Relaxed structures: C12O12Ru4S4

Hydrostatic pressure was applied to C12O12Ru4S4. The atoms and the lattice relaxed at each pressure.

C12O12Ru4S4 (I-43m), relaxed in r2SCAN+rVV10 (our DFT code) (doubtful):
{"group": "I-43m", "cell": {"a": 9.979}, "sites": [["C", "24g", 0.128, 0.128, 0.6793], ["O", "24g", 0.065, 0.3705, 0.3705], ["Ru", "8c", 0.1297, 0.1297, 0.8703], ["S", "8c", 0.117, 0.117, 0.117]]}

C12O12Ru4S4 (I-43m), relaxed in rVV10 (our DFT code):
{"group": "I-43m", "cell": {"a": 10.073}, "sites": [["C", "24g", 0.1281, 0.1281, 0.6779], ["O", "24g", 0.0636, 0.3712, 0.3712], ["Ru", "8c", 0.1305, 0.1305, 0.8695], ["S", "8c", 0.1172, 0.1172, 0.1172]]}

C12O12Ru4S4 (I-43m), relaxed in LDA (VASP):
{"group": "I-43m", "cell": {"a": 9.798}, "sites": [["C", "24g", 0.1298, 0.1298, 0.6764], ["O", "24g", 0.059, 0.3685, 0.3685], ["Ru", "8c", 0.131, 0.131, 0.869], ["S", "8c", 0.1168, 0.1168, 0.1168]]}

C12O12Ru4S4 (I-43m), relaxed in optB88-vdW (CP2K):
{"group": "I-43m", "cell": {"a": 10.017}, "sites": [["C", "24g", 0.1276, 0.1276, 0.6785], ["O", "24g", 0.063, 0.371, 0.371], ["Ru", "8c", 0.1298, 0.1298, 0.8702], ["S", "8c", 0.1171, 0.1171, 0.1171]]}

C12O12Ru4S4 (I-43m), at 1.5 GPa, relaxed in r2SCAN+rVV10 (our DFT code):
{"group": "I-43m", "cell": {"a": 9.759}, "sites": [["C", "24g", 0.1301, 0.1301, 0.6732], ["O", "24g", 0.0564, 0.3687, 0.3687], ["Ru", "8c", 0.132, 0.132, 0.868], ["S", "8c", 0.1195, 0.1195, 0.1195]]}

C12O12Ru4S4 (I-43m), at 1.5 GPa, relaxed in rVV10 (our DFT code):
{"group": "I-43m", "cell": {"a": 9.844}, "sites": [["C", "24g", 0.1303, 0.1303, 0.6717], ["O", "24g", 0.0548, 0.3693, 0.3693], ["Ru", "8c", 0.1328, 0.1328, 0.8672], ["S", "8c", 0.1198, 0.1198, 0.1198]]}

C12O12Ru4S4 (I-43m), at 1.5 GPa, relaxed in optB88-vdW (CP2K):
{"group": "I-43m", "cell": {"a": 9.814}, "sites": [["C", "24g", 0.1294, 0.1294, 0.6731], ["O", "24g", 0.0552, 0.3699, 0.3699], ["Ru", "8c", 0.1318, 0.1318, 0.8682], ["S", "8c", 0.1194, 0.1194, 0.1194]]}

C12O12Ru4S4 (I-43m), at 3 GPa, relaxed in r2SCAN+rVV10 (our DFT code):
{"group": "I-43m", "cell": {"a": 9.617}, "sites": [["C", "24g", 0.1312, 0.1312, 0.6694], ["O", "24g", 0.0509, 0.3679, 0.3679], ["Ru", "8c", 0.1333, 0.1333, 0.8667], ["S", "8c", 0.1211, 0.1211, 0.1211]]}

C12O12Ru4S4 (I-43m), at 3 GPa, relaxed in rVV10 (our DFT code):
{"group": "I-43m", "cell": {"a": 9.699}, "sites": [["C", "24g", 0.1314, 0.1314, 0.668], ["O", "24g", 0.0494, 0.3685, 0.3685], ["Ru", "8c", 0.1341, 0.1341, 0.8659], ["S", "8c", 0.1214, 0.1214, 0.1214]]}

C12O12Ru4S4 (I-43m), at 3 GPa, relaxed in optB88-vdW (CP2K):
{"group": "I-43m", "cell": {"a": 9.67}, "sites": [["C", "24g", 0.131, 0.131, 0.6692], ["O", "24g", 0.0497, 0.3677, 0.3677], ["Ru", "8c", 0.1332, 0.1332, 0.8668], ["S", "8c", 0.121, 0.121, 0.121]]}

C12O12Ru4S4 (I-43m), at 4.5 GPa, relaxed in r2SCAN+rVV10 (our DFT code) (doubtful):
{"group": "I-43m", "cell": {"a": 9.508}, "sites": [["C", "24g", 0.132, 0.132, 0.6666], ["O", "24g", 0.0468, 0.3675, 0.3675], ["Ru", "8c", 0.1343, 0.1343, 0.8657], ["S", "8c", 0.1224, 0.1224, 0.1224]]}

C12O12Ru4S4 (I-43m), at 4.5 GPa, relaxed in rVV10 (our DFT code):
{"group": "I-43m", "cell": {"a": 9.588}, "sites": [["C", "24g", 0.1322, 0.1322, 0.6652], ["O", "24g", 0.0453, 0.368, 0.368], ["Ru", "8c", 0.135, 0.135, 0.865], ["S", "8c", 0.1227, 0.1227, 0.1227]]}

C12O12Ru4S4 (I-43m), at 4.5 GPa, relaxed in LDA (VASP):
{"group": "I-43m", "cell": {"a": 9.369}, "sites": [["C", "24g", 0.1334, 0.1334, 0.6646], ["O", "24g", 0.042, 0.3663, 0.3663], ["Ru", "8c", 0.1352, 0.1352, 0.8648], ["S", "8c", 0.1221, 0.1221, 0.1221]]}

C12O12Ru4S4 (I-43m), at 4.5 GPa, relaxed in optB88-vdW (CP2K):
{"group": "I-43m", "cell": {"a": 9.561}, "sites": [["C", "24g", 0.1315, 0.1315, 0.6664], ["O", "24g", 0.0456, 0.3681, 0.3681], ["Ru", "8c", 0.1341, 0.1341, 0.8659], ["S", "8c", 0.1223, 0.1223, 0.1223]]}
